Trigonal PtZn2Cu4 from first principles

PtZn2Cu4 was derived from NiAg2Cu4 (R3m; itself made from Cu by substitution) by replacing Ag by Zn, then replacing Ni by Pt.

Our DFT code relaxed the cell in r2SCAN, with our DFT code's soft PAW datasets, plane waves to 500 eV, Gaussian smearing of 0.1 eV. A copy was also relaxed with the machine-learned potential PET-OMat-S.

Computing times, on virtual CPUs of a shared AMD EPYC server
Method | k-points | One run
r2SCAN (our DFT code) | 17×17×17 | 4.1 min on 2 CPUs
r2SCAN (VASP) | 17×17×17 | not given
r2SCAN+rVV10 (our DFT code) | 17×17×17 | 2.2 min on 2 CPUs
HSE06 (our DFT code) | 14×14×14 | 2.2 min on 16 CPUs
PET-OMat-S | n/a | under 1 s on 1 CPU
One run is the wall time to compute the 7-atom cell from scratch, at fixed geometry with those k-points, plus any analysis of its bands, orbitals and charges, which differs between methods.

The density of states is a broadened average over interpolated bands, and can be 20% or more from the value at the Fermi level itself.

The crystal is trigonal (R3m). Its primitive cell in fractional coordinates:
a, b, c = 2.661, 2.661, 14.783 Å; α, β, γ = 95.16°, 90°, 60°
Pt 0.5691 0.8618 0.2927
Cu 0.8525 0.2949 0.4424
Cu 0.1411 0.7178 0.5767
Cu 0.4293 0.1414 0.7122
Cu 0.7176 0.5648 0.8472
Zn 0.0044 0.9912 0.9869
Zn 0.286 0.4279 0.1419

Formation energy (eV/atom): r2SCAN gives −0.053, PET-OMat-S gives −0.055
Volume per atom (Å³): r2SCAN gives 12.88, PET-OMat-S gives 13.31
Bulk modulus (GPa): PET-OMat-S gives 128
Density of states at E_F (states/eV per atom): r2SCAN gives 0.33

It has no band gap in r2SCAN. It has none in HSE06 either.

At 0 K, PET-OMat-S finds no imaginary vibration at the zone centre.